Relaxed structures: Cd2V2O7

In Cd2V2O7, a fraction x of the Cd atoms was replaced by Mg. Every composition used one cell of 11 atoms with 2 of these sites, and the atoms and the lattice relaxed.

Cd2V2O7 (C2/m), relaxed in LDA (GPAW):
{"group": "C2/m", "cell": {"a": 6.853, "b": 8.855, "c": 4.943, "beta": 102.8}, "sites": [["Cd", "4g", 0, 0.3055, 0], ["O", "2c", 0, 0, 0.5], ["O", "4i", 0.1001, 0.5, 0.2879], ["O", "8j", 0.2384, 0.1573, 0.2212], ["V", "4i", 0.2302, 0, 0.4086]]}

Cd2V2O7 (C2/m), relaxed in SCAN+rVV10 (VASP):
{"group": "C2/m", "cell": {"a": 7.037, "b": 8.923, "c": 5.003, "beta": 102.57}, "sites": [["Cd", "4g", 0, 0.304, 0], ["O", "2c", 0, 0, 0.5], ["O", "4i", 0.104, 0.5, 0.2861], ["O", "8j", 0.2403, 0.1574, 0.2247], ["V", "4i", 0.2286, 0, 0.4127]]}

MgCdV2O7 (C2), relaxed in r2SCAN (VASP):
{"group": "C2", "cell": {"a": 6.906, "b": 8.679, "c": 4.923, "beta": 103.4}, "sites": [["Cd", "2a", 0, 0.7064, 0], ["Mg", "2a", 0, 0.3222, 0], ["O", "2b", 0, 0.948, 0.5], ["O", "4c", 0.1029, 0.5046, 0.2812], ["O", "4c", 0.1978, 0.1641, 0.2343], ["O", "4c", 0.2379, 0.3472, 0.8044], ["V", "4c", 0.2251, 0.9957, 0.4077]]}

MgCdV2O7 (C2), relaxed in PBEsol (Quantum ESPRESSO):
{"group": "C2", "cell": {"a": 6.841, "b": 8.712, "c": 4.939, "beta": 103.44}, "sites": [["Cd", "2a", 0, 0.703, 0], ["Mg", "2a", 0, 0.3208, 0], ["O", "2b", 0, 0.9581, 0.5], ["O", "4c", 0.0993, 0.5032, 0.2823], ["O", "4c", 0.2037, 0.1637, 0.2319], ["O", "4c", 0.2415, 0.3457, 0.803], ["V", "4c", 0.2277, 0.9965, 0.406]]}

MgCdV2O7 (C2), relaxed in SCAN+rVV10 (VASP):
{"group": "C2", "cell": {"a": 6.876, "b": 8.624, "c": 4.899, "beta": 103.27}, "sites": [["Cd", "2a", 0, 0.7077, 0], ["Mg", "2a", 0, 0.3225, 0], ["O", "2b", 0, 0.945, 0.5], ["O", "4c", 0.1024, 0.5054, 0.2809], ["O", "4c", 0.1967, 0.1651, 0.2351], ["O", "4c", 0.2366, 0.3465, 0.8053], ["V", "4c", 0.2251, 0.9955, 0.4076]]}

Mg2V2O7 (C2/m), relaxed in SCAN+rVV10 (VASP):
{"group": "C2/m", "cell": {"a": 6.31, "b": 8.591, "c": 4.927, "beta": 102.01}, "sites": [["Mg", "4g", 0, 0.3148, 0], ["O", "2c", 0, 0, 0.5], ["O", "4i", 0.0788, 0.5, 0.2763], ["O", "8j", 0.2298, 0.1665, 0.2056], ["V", "4i", 0.2479, 0, 0.3951]]}
